Relaxed structures: InGa3Te2Se2

One point defect at a time was put into InGa3Te2Se2: In-on-Se antisite (site 3 of 4); Ga-on-Te antisite (site 1 of 4). The perfect cell has 48 atoms. Its lattice was held, and the atoms relaxed.

InGa3Te2Se2 (P3m1), relaxed in r2SCAN+D3(BJ):
{"group": "P3m1", "cell": {"a": 3.981, "c": 33.427}, "sites": [["Ga", "1a", 0, 0, 0.0468], ["Ga", "1a", 0, 0, 0.9741], ["Ga", "1b", "1/3", "2/3", 0.2046], ["Ga", "1b", "1/3", "2/3", 0.2776], ["Ga", "1b", "1/3", "2/3", 0.7176], ["Ga", "1b", "1/3", "2/3", 0.7899], ["In", "1a", 0, 0, 0.4569], ["In", "1a", 0, 0, 0.5398], ["Se", "1b", "1/3", "2/3", 0.0782], ["Se", "1b", "1/3", "2/3", 0.5784], ["Se", "1c", "2/3", "1/3", 0.1734], ["Se", "1c", "2/3", "1/3", 0.3091], ["Te", "1b", "1/3", "2/3", 0.4104], ["Te", "1b", "1/3", "2/3", 0.9355], ["Te", "1c", "2/3", "1/3", 0.6789], ["Te", "1c", "2/3", "1/3", 0.8288]]}

InGa3Te2Se2 (P3m1), relaxed in rVV10:
{"group": "P3m1", "cell": {"a": 4.08, "c": 33.122}, "sites": [["Ga", "1a", 0, 0, 0.027], ["Ga", "1a", 0, 0, 0.952], ["Ga", "1b", "1/3", "2/3", 0.2089], ["Ga", "1b", "1/3", "2/3", 0.2835], ["Ga", "1b", "1/3", "2/3", 0.7214], ["Ga", "1b", "1/3", "2/3", 0.7967], ["In", "1a", 0, 0, 0.459], ["In", "1a", 0, 0, 0.5442], ["Se", "1b", "1/3", "2/3", 0.4193], ["Se", "1b", "1/3", "2/3", 0.9198], ["Se", "1c", "2/3", "1/3", 0.689], ["Se", "1c", "2/3", "1/3", 0.8289], ["Te", "1b", "1/3", "2/3", 0.0666], ["Te", "1b", "1/3", "2/3", 0.5915], ["Te", "1c", "2/3", "1/3", 0.169], ["Te", "1c", "2/3", "1/3", 0.3231]]}

InGa3Te2Se2 (P3m1), relaxed in r2SCAN+D4:
{"group": "P3m1", "cell": {"a": 3.985, "c": 33.582}, "sites": [["Ga", "1a", 0, 0, 0.0467], ["Ga", "1a", 0, 0, 0.9743], ["Ga", "1b", "1/3", "2/3", 0.2046], ["Ga", "1b", "1/3", "2/3", 0.2773], ["Ga", "1b", "1/3", "2/3", 0.7179], ["Ga", "1b", "1/3", "2/3", 0.79], ["In", "1a", 0, 0, 0.457], ["In", "1a", 0, 0, 0.5396], ["Se", "1b", "1/3", "2/3", 0.078], ["Se", "1b", "1/3", "2/3", 0.578], ["Se", "1c", "2/3", "1/3", 0.1735], ["Se", "1c", "2/3", "1/3", 0.3086], ["Te", "1b", "1/3", "2/3", 0.4107], ["Te", "1b", "1/3", "2/3", 0.9359], ["Te", "1c", "2/3", "1/3", 0.6794], ["Te", "1c", "2/3", "1/3", 0.8286]]}

A neutral In-on-Se antisite (site 3 of 4) in InGa3Te2Se2 (P3m1), 48-atom cell, spin-polarized, relaxed in r2SCAN+D3(BJ):
{"group": "P31m", "cell": {"a": 6.895, "c": 33.427}, "sites": [["Ga", "3c", 0, 0.3333, 0.9521], ["Ga", "3c", 0, 0.3344, 0.0249], ["Ga", "3c", 0, 0.6355, 0.7971], ["Ga", "3c", 0, 0.6569, 0.7237], ["Ga", "3c", 0, 0.6666, 0.2097], ["Ga", "3c", 0, 0.6666, 0.2822], ["In", "1a", 0, 0, 0.8195], ["In", "3c", 0, 0.3335, 0.4609], ["In", "3c", 0, 0.3337, 0.5438], ["Se", "1a", 0, 0, 0.695], ["Se", "2b", "1/3", "2/3", 0.69], ["Se", "2b", "1/3", "2/3", 0.8295], ["Se", "3c", 0, 0.6668, 0.4221], ["Se", "3c", 0, 0.6695, 0.9204], ["Te", "1a", 0, 0, 0.1708], ["Te", "1a", 0, 0, 0.3208], ["Te", "2b", "1/3", "2/3", 0.1708], ["Te", "2b", "1/3", "2/3", 0.3208], ["Te", "3c", 0, 0.6671, 0.5903], ["Te", "3c", 0, 0.6672, 0.0634]]}

A neutral In-on-Se antisite (site 3 of 4) in InGa3Te2Se2 (P3m1), 48-atom cell, spin-polarized, relaxed in rVV10:
{"group": "P31m", "cell": {"a": 7.067, "c": 33.122}, "sites": [["Ga", "3c", 0, 0.3334, 0.7164], ["Ga", "3c", 0, 0.3334, 0.7911], ["Ga", "3c", 0, 0.336, 0.2785], ["Ga", "3c", 0, 0.3523, 0.2023], ["Ga", "3c", 0, 0.6654, 0.9733], ["Ga", "3c", 0, 0.6673, 0.0484], ["In", "1a", 0, 0, 0.1706], ["In", "3c", 0, 0.6664, 0.4554], ["In", "3c", 0, 0.6665, 0.5407], ["Se", "1a", 0, 0, 0.3107], ["Se", "2b", "1/3", "2/3", 0.1704], ["Se", "2b", "1/3", "2/3", 0.3124], ["Se", "3c", 0, 0.3293, 0.0811], ["Se", "3c", 0, 0.3332, 0.5804], ["Te", "1a", 0, 0, 0.6769], ["Te", "1a", 0, 0, 0.831], ["Te", "2b", "1/3", "2/3", 0.6769], ["Te", "2b", "1/3", "2/3", 0.8311], ["Te", "3c", 0, 0.3327, 0.9338], ["Te", "3c", 0, 0.333, 0.4082]]}

A neutral In-on-Se antisite (site 3 of 4) in InGa3Te2Se2 (P3m1), 48-atom cell, spin-polarized, relaxed in r2SCAN+D4:
{"group": "P31m", "cell": {"a": 6.902, "c": 33.582}, "sites": [["Ga", "3c", 0, 0.3333, 0.9522], ["Ga", "3c", 0, 0.3343, 0.0246], ["Ga", "3c", 0, 0.6353, 0.7972], ["Ga", "3c", 0, 0.6567, 0.724], ["Ga", "3c", 0, 0.6666, 0.2097], ["Ga", "3c", 0, 0.6666, 0.2818], ["In", "1a", 0, 0, 0.8191], ["In", "3c", 0, 0.3335, 0.4611], ["In", "3c", 0, 0.3336, 0.5438], ["Se", "1a", 0, 0, 0.6956], ["Se", "2b", "1/3", "2/3", 0.6906], ["Se", "2b", "1/3", "2/3", 0.8295], ["Se", "3c", 0, 0.6668, 0.4225], ["Se", "3c", 0, 0.6693, 0.9207], ["Te", "1a", 0, 0, 0.171], ["Te", "1a", 0, 0, 0.3202], ["Te", "2b", "1/3", "2/3", 0.171], ["Te", "2b", "1/3", "2/3", 0.3203], ["Te", "3c", 0, 0.6671, 0.59], ["Te", "3c", 0, 0.6672, 0.063]]}

A neutral Ga-on-Te antisite (site 1 of 4) in InGa3Te2Se2 (P3m1), 48-atom cell, relaxed in r2SCAN+D3(BJ):
{"group": "P31m", "cell": {"a": 6.895, "c": 33.427}, "sites": [["Ga", "1a", 0, 0, 0.0481], ["Ga", "1a", 0, 0, 0.2089], ["Ga", "1a", 0, 0, 0.2811], ["Ga", "1a", 0, 0, 0.7236], ["Ga", "1a", 0, 0, 0.7967], ["Ga", "2b", "1/3", "2/3", 0.2074], ["Ga", "2b", "1/3", "2/3", 0.2799], ["Ga", "2b", "1/3", "2/3", 0.7237], ["Ga", "2b", "1/3", "2/3", 0.7967], ["Ga", "3c", 0, 0.6615, 0.0293], ["Ga", "3c", 0, 0.6622, 0.9559], ["In", "3c", 0, 0.6668, 0.4598], ["In", "3c", 0, 0.6669, 0.5428], ["Se", "1a", 0, 0, 0.421], ["Se", "1a", 0, 0, 0.9251], ["Se", "2b", "1/3", "2/3", 0.4211], ["Se", "2b", "1/3", "2/3", 0.9233], ["Se", "3c", 0, 0.3332, 0.8279], ["Se", "3c", 0, 0.3333, 0.6921], ["Te", "1a", 0, 0, 0.5893], ["Te", "2b", "1/3", "2/3", 0.0681], ["Te", "2b", "1/3", "2/3", 0.5892], ["Te", "3c", 0, 0.3301, 0.1689], ["Te", "3c", 0, 0.3349, 0.319]]}

A neutral Ga-on-Te antisite (site 1 of 4) in InGa3Te2Se2 (P3m1), 48-atom cell, relaxed in rVV10:
{"group": "P31m", "cell": {"a": 7.067, "c": 33.122}, "sites": [["Ga", "1a", 0, 0, 0.2024], ["Ga", "1a", 0, 0, 0.2778], ["Ga", "1a", 0, 0, 0.7171], ["Ga", "1a", 0, 0, 0.7915], ["Ga", "1a", 0, 0, 0.9448], ["Ga", "2b", "1/3", "2/3", 0.2024], ["Ga", "2b", "1/3", "2/3", 0.2778], ["Ga", "2b", "1/3", "2/3", 0.719], ["Ga", "2b", "1/3", "2/3", 0.7939], ["Ga", "3c", 0, 0.3322, 0.9692], ["Ga", "3c", 0, 0.3337, 0.0453], ["In", "3c", 0, 0.333, 0.4562], ["In", "3c", 0, 0.333, 0.5415], ["Se", "1a", 0, 0, 0.0785], ["Se", "1a", 0, 0, 0.5814], ["Se", "2b", "1/3", "2/3", 0.0783], ["Se", "2b", "1/3", "2/3", 0.5812], ["Se", "3c", 0, 0.6667, 0.3105], ["Se", "3c", 0, 0.6668, 0.1702], ["Te", "1a", 0, 0, 0.4088], ["Te", "2b", "1/3", "2/3", 0.4089], ["Te", "2b", "1/3", "2/3", 0.9304], ["Te", "3c", 0, 0.6642, 0.6786], ["Te", "3c", 0, 0.6719, 0.8332]]}

A neutral Ga-on-Te antisite (site 1 of 4) in InGa3Te2Se2 (P3m1), 48-atom cell, relaxed in r2SCAN+D4:
{"group": "P31m", "cell": {"a": 6.902, "c": 33.582}, "sites": [["Ga", "1a", 0, 0, 0.0472], ["Ga", "1a", 0, 0, 0.2089], ["Ga", "1a", 0, 0, 0.2809], ["Ga", "1a", 0, 0, 0.7239], ["Ga", "1a", 0, 0, 0.7966], ["Ga", "2b", "1/3", "2/3", 0.2076], ["Ga", "2b", "1/3", "2/3", 0.2799], ["Ga", "2b", "1/3", "2/3", 0.7239], ["Ga", "2b", "1/3", "2/3", 0.7967], ["Ga", "3c", 0, 0.6611, 0.0289], ["Ga", "3c", 0, 0.6619, 0.9558], ["In", "3c", 0, 0.6668, 0.4601], ["In", "3c", 0, 0.6668, 0.5428], ["Se", "1a", 0, 0, 0.4215], ["Se", "1a", 0, 0, 0.9253], ["Se", "2b", "1/3", "2/3", 0.4216], ["Se", "2b", "1/3", "2/3", 0.9233], ["Se", "3c", 0, 0.3332, 0.8277], ["Se", "3c", 0, 0.3333, 0.6925], ["Te", "1a", 0, 0, 0.5891], ["Te", "2b", "1/3", "2/3", 0.0677], ["Te", "2b", "1/3", "2/3", 0.589], ["Te", "3c", 0, 0.3304, 0.1693], ["Te", "3c", 0, 0.3348, 0.3187]]}
